Trigonal Zr8Ga4B3C from first principles

This crystal was modelled from Zr2GaC (R-3m) by replacing 75% of the C by B in an ordered pattern.

r2SCAN: meta-GGA DFT (our DFT code), gave the structure
HSE06: hybrid DFT (our DFT code), at the r2SCAN geometry
PBEsol: plane-wave DFT (our DFT code), relaxed for itself
PET-OMAD-S: machine-learned potential, relaxed for itself

Computing times, on virtual CPUs of a shared AMD EPYC server
Method | k-points | One run
r2SCAN (our DFT code) | 6×6×6 | 83 s on 1 CPU
r2SCAN (VASP) | 6×6×6 | not given
PBEsol (our DFT code) | 6×6×6 | 70 s on 1 CPU
r2SCAN+SOC (our DFT code) | 6×6×6 | 1.9 min on 4 CPUs
HISS (our DFT code) | 6×6×6 | 49 s on 12 CPUs
HSE06 (our DFT code) | 6×6×6 | 53 s on 12 CPUs
PET-OMAD-S | n/a | under 1 s on 1 CPU
One run is the wall time to compute the 16-atom cell from scratch, at fixed geometry with those k-points, plus any analysis of its bands, orbitals and charges, which differs between methods.

The formation energy's elemental references include diamond-cubic C. HSE06 tends to make a metal's bands too wide and its moments too large, so a GGA is often nearer to measurement. The density of states is a broadened average over interpolated bands, and can be 20% or more from the value at the Fermi level itself.

Property | r2SCAN | HSE06 | PBEsol | PET-OMAD-S
Formation energy (eV/atom) | −0.624 | n/a | −0.577 | −0.581
Volume per atom (Å³) | 17.52 | n/a | 17.03 | 17.12
Bulk modulus (GPa) | n/a | n/a | 110 | 112
Density of states within 0.4 eV of E_F (states/eV per atom) | 0.49 | 0.42 | 0.53 | n/a

It has no band gap in r2SCAN, and the states at the Fermi level are mainly Zr d and Ga p. It has none in HISS or HSE06 either.

At 0 K, PBEsol finds no imaginary vibration at the zone centre.

{"space_group": "R-3m (No. 166, hexagonal axes)", "abc_angstrom": [6.839, 6.839, 20.76], "angles": [90, 90, 120], "sites": [["B", "9d", 0, 0.5, 0.5], ["C", "3b", 0, 0, 0.5], ["Ga", "3a", 0, 0, 0], ["Ga", "9e", 0, 0.5, 0], ["Zr", "6c", 0, 0, 0.232], ["Zr", "18h", 0.1689, 0.3378, 0.1036]]}